Nb4TiC2N3 (P-6m2)

Nb4TiC2N3 was built from Nb4VC2N3 (P-6m2; itself made from NbN by substitution) by replacing V by Ti.

We optimised the atoms and lattice with plane-wave PBE in VASP, keeping the symmetry. For comparison we relaxed it with the machine-learned potential MACE-MPA-0.

Computing times, on virtual CPUs of a shared server
Method | k-points | One run
PBE (VASP) | 12×12×2 | 3.2 min on 2 CPUs
rSCAN (VASP) | 12×12×2 | 17 min on 8 CPUs
MACE-MPA-0 | n/a | under 1 s on 1 CPU
One run is the wall time to compute the 10-atom cell from scratch, at fixed geometry with those k-points, plus any analysis of its bands, orbitals and charges, which differs between methods.

The density of states is a broadened average over interpolated bands, and can be 20% or more from the value at the Fermi level itself. The formation energy's elemental references include diamond-cubic C. The spins were started parallel, and another order may lie lower.

The crystal is hexagonal (P-6m2). Its primitive cell in extended XYZ format, in Å:
10
Lattice="2.9943 0 0 -1.4971 2.5931 0 0 0 14.2009" pbc="T T T"
C 0 1.729 8.511
C 0 1.729 5.689
N 0 1.729 11.38
N 0 1.729 0
N 0 1.729 2.821
Ti 1.497 0.864 7.1
Nb 1.497 0.864 9.877
Nb 1.497 0.864 12.766
Nb 1.497 0.864 1.435
Nb 1.497 0.864 4.324

At 0 K, MACE-MPA-0 finds no imaginary vibration in a supercell of 40 atoms.

Formation energy (eV/atom): PBE gives −0.802, MACE-MPA-0 gives −0.716
Spin moment per atom (μB): PBE gives 0.03
Volume per atom (Å³): PBE gives 11.03, MACE-MPA-0 gives 11.08
Bulk modulus (GPa): MACE-MPA-0 gives 341
Density of states at E_F (states/eV per atom): PBE gives 0.51

It has no band gap in PBE, and the states at the Fermi level are mainly Nb d and Ti d.